Computed properties of YTiCu3Pd3 (Pm)

YTiCu3Pd3 was modelled from YTiAu6 (Pmm2) by replacing Au by Pd, then replacing 50% of the Pd by Cu in an ordered pattern.

We optimised the atoms and lattice with plane-wave r2SCAN in our DFT code, keeping the symmetry. For comparison we relaxed it with the hybrid HSE06 (our DFT code), PBEsol (our DFT code) and the machine-learned potential SevenNet-l3i5.

Computing times, on virtual CPUs of a shared AMD EPYC server
Method | k-points | One run
r2SCAN (our DFT code) | 9×7×8 | 3.3 min on 1 CPU
r2SCAN (GPAW) | 9×7×8 | not given
PBEsol (our DFT code) | 9×7×8 | 2.2 min on 1 CPU
MS-PBEl (VASP) | 9×7×8 | not given
r2SCAN (our DFT code, second run) | 9×7×8 | 1.9 min on 1 CPU
HSE06 (our DFT code) | 7×6×7 | 2 min on 6 CPUs
HSE12s (our DFT code) | 7×6×7 | 2.4 min on 6 CPUs
SevenNet-l3i5 | n/a | under 1 s on 1 CPU
One run is the wall time to compute the 8-atom cell from scratch, at fixed geometry with those k-points, plus any analysis of its bands, orbitals and charges, which differs between methods.

HSE06 tends to make a metal's bands too wide and its moments too large, so a GGA is often nearer to measurement. The density of states is a broadened average over interpolated bands, and can be 20% or more from the value at the Fermi level itself.

The crystal is monoclinic (Pm). Its primitive cell in POSCAR format:
YTiCu3Pd3
1.0
4.4762 0 0
0 5.441 0.0695
0 0.0602 5.013
Ti Y Pd Cu
1 1 3 3
Direct
0.5 0.5008 0.304
0 0.0004 0.0162
0 0.5013 0.0114
0 0.7396 0.5077
0.5 0.2656 0.798
0.5 0.0002 0.3873
0 0.2597 0.5016
0.5 0.7323 0.8016

Property | r2SCAN | HSE06 | PBEsol | SevenNet-l3i5
Formation energy (eV/atom) | −0.431 | −0.503 | −0.428 | −0.462
Volume per atom (Å³) | 15.26 | 15.41 | 14.90 | 15.68
Bulk modulus (GPa) | n/a | n/a | n/a | 121
Density of states within 0.4 eV of E_F (states/eV per atom) | 0.55 | 0.42 | 0.56 | n/a

It has no band gap in r2SCAN. It has none in HSE06 or HSE12s either.

At 0 K, SevenNet-l3i5 finds it unstable, with imaginary vibration in a supercell of 64 atoms (down to 31i cm⁻¹).